Relaxed structures: VAl4O7

One point defect at a time was put into VAl4O7: Al vacancy (site 2 of 2); V vacancy. The perfect cell has 48 atoms. Its lattice was held, and the atoms relaxed.

VAl4O7 (Cmcm), spin-polarized, relaxed in r2SCAN:
{"group": "Cmcm", "cell": {"a": 12.792, "b": 7.149, "c": 5.988}, "sites": [["Al", "8e", 0.1941, 0, 0], ["Al", "8g", 0.1125, 0.3438, 0.75], ["O", "4c", 0, 0.4811, 0.75], ["O", "8g", 0.2299, 0.4814, 0.75], ["O", "16h", 0.1162, 0.1997, 0.5134], ["V", "4c", 0, 0.2275, 0.25]]}

VAl4O7 (Cmcm), spin-polarized, relaxed in PBEsol:
{"group": "Cmcm", "cell": {"a": 12.777, "b": 7.102, "c": 5.985}, "sites": [["Al", "8e", 0.1914, 0, 0], ["Al", "8g", 0.1121, 0.3485, 0.75], ["O", "4c", 0, 0.4901, 0.75], ["O", "8g", 0.2315, 0.4831, 0.75], ["O", "16h", 0.1138, 0.2031, 0.5116], ["V", "4c", 0, 0.2222, 0.25]]}

VAl4O7 (Cmcm), spin-polarized, relaxed in r2SCAN+D3(BJ):
{"group": "Cmcm", "cell": {"a": 12.773, "b": 7.104, "c": 5.972}, "sites": [["Al", "8e", 0.1942, 0, 0], ["Al", "8g", 0.1123, 0.3449, 0.75], ["O", "4c", 0, 0.4831, 0.75], ["O", "8g", 0.2298, 0.4825, 0.75], ["O", "16h", 0.116, 0.2004, 0.513], ["V", "4c", 0, 0.2253, 0.25]]}

A neutral Al vacancy (site 2 of 2) in VAl4O7 (Cmcm), 48-atom cell, spin-polarized, relaxed in r2SCAN:
47
Lattice="0 -7.1494 0 -6.396 3.5747 0 0 0 -11.9757" pbc="T T T"
Al -2.449 0.021 -11.937
Al -1.476 -4.662 -10.479
O -3.037 -3.684 -10.479
O -0.188 -3.521 -10.479
O -3.295 0.026 -10.479
V -6.356 1.794 -10.479
O -1.472 -5.621 -8.976
Al -3.98 -3.604 -8.966
Al -2.449 0.021 -9.021
O -4.919 2.051 -8.975
O -1.363 -1.377 -8.907
O -5.133 -2.362 -8.686
V -0.035 -5.449 -7.571
O -2.922 -3.433 -7.5
Al -1.43 -2.434 -7.503
O -3.407 0.111 -7.487
Al -4.923 1.062 -7.528
O -0.004 -3.466 -7.446
O -1.459 -1.433 -6.063
O -4.886 2.126 -6.121
Al -3.931 -3.562 -6.016
Al -2.447 0.002 -5.994
O -1.426 -5.714 -5.924
O -4.952 -2.14 -5.909
Al -1.431 -4.671 -4.491
O -2.966 -3.725 -4.491
Al -4.949 -1.105 -4.491
O -6.387 -0.115 -4.491
O -3.424 -0.133 -4.491
V -6.357 1.955 -4.491
O -1.426 -5.714 -3.057
O -4.952 -2.14 -3.073
Al -3.931 -3.562 -2.966
Al -2.447 0.002 -2.988
O -1.459 -1.433 -2.919
O -4.886 2.126 -2.86
O -0.004 -3.466 -1.536
O -2.922 -3.433 -1.481
Al -1.43 -2.434 -1.479
O -3.407 0.111 -1.495
Al -4.923 1.062 -1.454
V -0.035 -5.449 -1.411
O -5.133 -2.362 -0.296
O -1.363 -1.377 -0.075
O -1.472 -5.621 -0.005
Al -3.98 -3.604 -0.015
O -4.919 2.051 -0.007

A neutral Al vacancy (site 2 of 2) in VAl4O7 (Cmcm), 48-atom cell, spin-polarized, relaxed in PBEsol:
47
Lattice="0 -7.1017 0 -6.3887 3.5508 0 0 0 -11.9692" pbc="T T T"
Al -2.421 0.015 -11.932
Al -1.458 -4.637 -10.473
O -3.019 -3.66 -10.473
O -0.157 -3.492 -10.473
O -3.28 0.032 -10.473
V -6.338 1.78 -10.473
O -1.452 -5.572 -8.957
Al -3.97 -3.6 -8.965
Al -2.421 0.015 -9.014
O -4.922 2.01 -8.977
O -1.341 -1.395 -8.907
O -5.139 -2.361 -8.697
V -0.018 -5.452 -7.562
O -2.937 -3.413 -7.485
Al -1.428 -2.431 -7.48
O -3.394 0.093 -7.48
Al -4.928 1.027 -7.514
O -0.017 -3.476 -7.41
O -4.915 2.094 -6.09
Al -3.962 -3.531 -6.01
O -1.429 -1.424 -6.025
Al -2.42 0.025 -5.987
O -1.431 -5.623 -5.923
O -4.977 -2.098 -5.916
Al -1.443 -4.585 -4.488
O -2.989 -3.655 -4.488
Al -4.95 -1.062 -4.488
O -3.413 -0.11 -4.488
O -6.382 -0.046 -4.488
V -6.355 1.968 -4.488
O -1.431 -5.623 -3.053
O -4.977 -2.098 -3.061
Al -3.962 -3.531 -2.967
O -1.429 -1.424 -2.952
Al -2.42 0.025 -2.99
O -4.915 2.094 -2.887
O -0.017 -3.476 -1.567
O -2.937 -3.413 -1.492
Al -1.428 -2.431 -1.497
O -3.394 0.093 -1.497
Al -4.928 1.027 -1.463
V -0.018 -5.452 -1.415
O -5.139 -2.361 -0.28
O -1.341 -1.395 -0.07
O -1.452 -5.572 -0.02
Al -3.97 -3.6 -0.012
O -4.922 2.01 0

A neutral Al vacancy (site 2 of 2) in VAl4O7 (Cmcm), 48-atom cell, spin-polarized, relaxed in r2SCAN+D3(BJ):
47
Lattice="0 -7.1037 0 -6.3866 3.5518 0 0 0 -11.9444" pbc="T T T"
Al -2.453 0.015 -11.904
Al -1.464 -4.63 -10.451
O -3.02 -3.652 -10.451
O -0.168 -3.503 -10.451
O -3.304 0.01 -10.451
V -6.341 1.79 -10.451
O -1.472 -5.587 -8.952
Al -2.453 0.015 -8.999
O -4.907 2.037 -8.955
Al -3.969 -3.576 -8.947
O -1.355 -1.369 -8.883
O -5.121 -2.336 -8.676
V -0.034 -5.427 -7.551
O -2.918 -3.417 -7.481
Al -1.427 -2.424 -7.481
O -3.405 0.102 -7.467
Al -4.918 1.05 -7.51
O -0.005 -3.452 -7.424
O -4.886 2.112 -6.105
Al -3.926 -3.537 -6.001
O -1.46 -1.429 -6.041
Al -2.447 0.002 -5.977
O -1.423 -5.674 -5.911
O -4.946 -2.117 -5.898
Al -1.43 -4.634 -4.479
O -2.964 -3.695 -4.479
Al -4.946 -1.087 -4.479
O -6.381 -0.102 -4.479
O -3.423 -0.119 -4.479
V -6.351 1.958 -4.479
O -4.946 -2.117 -3.06
O -1.423 -5.674 -3.047
Al -3.926 -3.537 -2.957
Al -2.447 0.002 -2.981
O -1.46 -1.429 -2.918
O -4.886 2.112 -2.853
O -0.005 -3.452 -1.535
O -2.918 -3.417 -1.477
Al -1.427 -2.424 -1.477
O -3.405 0.102 -1.491
V -0.034 -5.427 -1.407
Al -4.918 1.05 -1.448
O -5.121 -2.336 -0.283
O -1.355 -1.369 -0.076
O -1.472 -5.587 -0.006
Al -3.969 -3.576 -0.011
O -4.907 2.037 -0.003

A neutral V vacancy in VAl4O7 (Cmcm), 48-atom cell, spin-polarized, relaxed in r2SCAN:
{"group": "Amm2", "cell": {"a": 11.976, "b": 12.792, "c": 7.149}, "sites": [["Al", "4d", 0, 0.1124, 0.6445], ["Al", "4e", 0.5, 0.1129, 0.6632], ["Al", "8f", 0.1276, 0.1944, 0.9932], ["Al", "8f", 0.2551, 0.1114, 0.3461], ["Al", "8f", 0.3747, 0.1904, 0.0087], ["O", "2a", 0, 0, 0.5216], ["O", "2b", 0.5, 0, 0.5219], ["O", "4c", 0.2584, 0, 0.4892], ["O", "4d", 0, 0.2332, 0.5134], ["O", "4e", 0.5, 0.232, 0.5288], ["O", "8f", 0.1226, 0.1171, 0.7882], ["O", "8f", 0.1539, 0.12, 0.183], ["O", "8f", 0.2561, 0.229, 0.4794], ["O", "8f", 0.3805, 0.1113, 0.8081], ["O", "8f", 0.3826, 0.1104, 0.2114], ["V", "2b", 0.5, 0, 0.241], ["V", "4c", 0.2407, 0, 0.7713]]}

A neutral V vacancy in VAl4O7 (Cmcm), 48-atom cell, spin-polarized, relaxed in PBEsol:
{"group": "Amm2", "cell": {"a": 11.969, "b": 12.777, "c": 7.102}, "sites": [["Al", "4d", 0, 0.1117, 0.641], ["Al", "4e", 0.5, 0.1128, 0.66], ["Al", "8f", 0.1276, 0.193, 0.9941], ["Al", "8f", 0.255, 0.1114, 0.3484], ["Al", "8f", 0.3745, 0.1893, 0.0081], ["O", "2a", 0, 0, 0.5134], ["O", "2b", 0.5, 0, 0.5173], ["O", "4c", 0.2589, 0, 0.4953], ["O", "4d", 0, 0.2338, 0.5118], ["O", "4e", 0.5, 0.2328, 0.5259], ["O", "8f", 0.1234, 0.1149, 0.7869], ["O", "8f", 0.1517, 0.1183, 0.1865], ["O", "8f", 0.2555, 0.2297, 0.4815], ["O", "8f", 0.3792, 0.1099, 0.8051], ["O", "8f", 0.3824, 0.1102, 0.213], ["V", "2b", 0.5, 0, 0.2381], ["V", "4c", 0.2409, 0, 0.7736]]}

A neutral V vacancy in VAl4O7 (Cmcm), 48-atom cell, spin-polarized, relaxed in r2SCAN+D3(BJ):
{"group": "Amm2", "cell": {"a": 11.944, "b": 12.773, "c": 7.104}, "sites": [["Al", "4d", 0, 0.1121, 0.6422], ["Al", "4e", 0.5, 0.1128, 0.6628], ["Al", "8f", 0.1273, 0.1941, 0.993], ["Al", "8f", 0.2547, 0.1112, 0.3472], ["Al", "8f", 0.3746, 0.1906, 0.0091], ["O", "2a", 0, 0, 0.5174], ["O", "2b", 0.5, 0, 0.521], ["O", "4c", 0.2585, 0, 0.4911], ["O", "4d", 0, 0.2332, 0.5119], ["O", "4e", 0.5, 0.2319, 0.5283], ["O", "8f", 0.1226, 0.1169, 0.7869], ["O", "8f", 0.1532, 0.1191, 0.1832], ["O", "8f", 0.2557, 0.229, 0.4802], ["O", "8f", 0.3803, 0.1111, 0.8081], ["O", "8f", 0.3825, 0.1105, 0.2123], ["V", "2b", 0.5, 0, 0.2399], ["V", "4c", 0.2408, 0, 0.7738]]}
